Cr3CP (Cmcm)

The starting structure is Materials Project mp-1078492.

VASP relaxed the atoms and the lattice in PBE, with PBE PAW potentials (C, P, Cr_pv), a 520 eV cutoff, Gaussian smearing of 0.1 eV and 6×5×4 k-points along the computed cell's own vectors. The spins are collinear and spin–orbit coupling is left out, so no moment has an orbital part. An atom's moment is the part within a sphere round it, so the atoms' moments needn't add up to the cell's. In a test, such moments on V to Ni lay typically 0.2 to 0.4 μB from measured ordered moments. In a test, a search of spin orders like the one below ended with antiparallel spins for three in four known antiferromagnets, and with parallel ones for seven in eight ferromagnets.

Computing times, on virtual CPUs of a shared Intel Xeon server
Method | k-points | Work | Runs | Total CPU time
PBE (VASP) | 6×5×4 | 1 cell of 20 atoms, relaxed | 12 | 7.9 h
A total includes any relaxation, mostly from another method's geometry, and further runs for band edges, spin states, other properties or references, whose cells and meshes can differ.

The PBE formation energy is against the pure elements, each relaxed by the same method, and has no fitted corrections. In a test on known compounds, such values lay typically 0.05 eV per atom from measured enthalpies, and over 0.18 in one case of ten. It doesn't show whether the crystal is stable against other compounds.

The crystal is orthorhombic (Cmcm). Its 20-atom cell in JSON:
{"lattice_angstrom": [[1.466, -4.9354, 0.0], [5.8641, 0.0, 0.0], [0.0, 0.0, 7.3028]], "species": ["C", "C", "C", "C", "P", "P", "P", "P", "Cr", "Cr", "Cr", "Cr", "Cr", "Cr", "Cr", "Cr", "Cr", "Cr", "Cr", "Cr"], "fractional": [[0.0, 0.0, 0.5], [0.0, 0.0, 0.0], [0.0, 0.5, 0.5], [0.0, 0.5, 0.0], [0.5184, 0.3704, 0.25], [0.4816, 0.1296, 0.75], [0.5184, 0.8704, 0.25], [0.4816, 0.6296, 0.75], [0.2588, 0.1853, 0.4449], [0.7412, 0.3147, 0.5551], [0.2588, 0.1853, 0.0551], [0.7412, 0.3147, 0.9449], [0.8916, 0.0271, 0.25], [0.1084, 0.4729, 0.75], [0.2588, 0.6853, 0.4449], [0.7412, 0.8147, 0.5551], [0.2588, 0.6853, 0.0551], [0.7412, 0.8147, 0.9449], [0.8916, 0.5271, 0.25], [0.1084, 0.9729, 0.75]]}

Spin moments in μB, in the same order of atoms:
PBE: 0.00 0.00 0.00 0.00 −0.01 −0.01 0.01 0.01 0.13 0.13 0.13 0.13 1.11 1.11 −0.12 −0.12 −0.12 −0.12 −1.11 −1.11

Property | Method and value
Net spin moment of the 20-atom cell | PBE gives 0.01 μB
Formation energy | PBE gives −0.266 eV/atom
Volume | PBE gives 10.57 Å³ per atom

In PBE the state given has antiparallel spins that cancel, and no gap or one of under 0.1 eV. Its spins started with sizes of 3 μB on some of the Cr. The cell was doubled to hold this order. The crystal was first relaxed from a start with parallel spins, and two other patterns of signs were then tried at that geometry. The lower lay 12 meV per atom of Cr below the first state, so it was relaxed in its turn and is the one given. The first had parallel spins, with a net moment of 4.82 μB for this cell. An order that wasn't tried may lie lower. The relaxation kept the symmetry of the atoms and their starting spins. Any distortions of under 0.02 Å were then averaged out.

The measured lattice constant a is 3.051 Å (quoted by Wikipedia, Phosphide carbide, n.d.), while PBE gives 2.932 Å. The measured lattice constant c is 7.295 Å (quoted by Wikipedia, Phosphide carbide, n.d.), while PBE gives 7.303 Å. The measured lattice constant b is 9.702 Å (quoted by Wikipedia, Phosphide carbide, n.d.), while PBE gives 9.871 Å.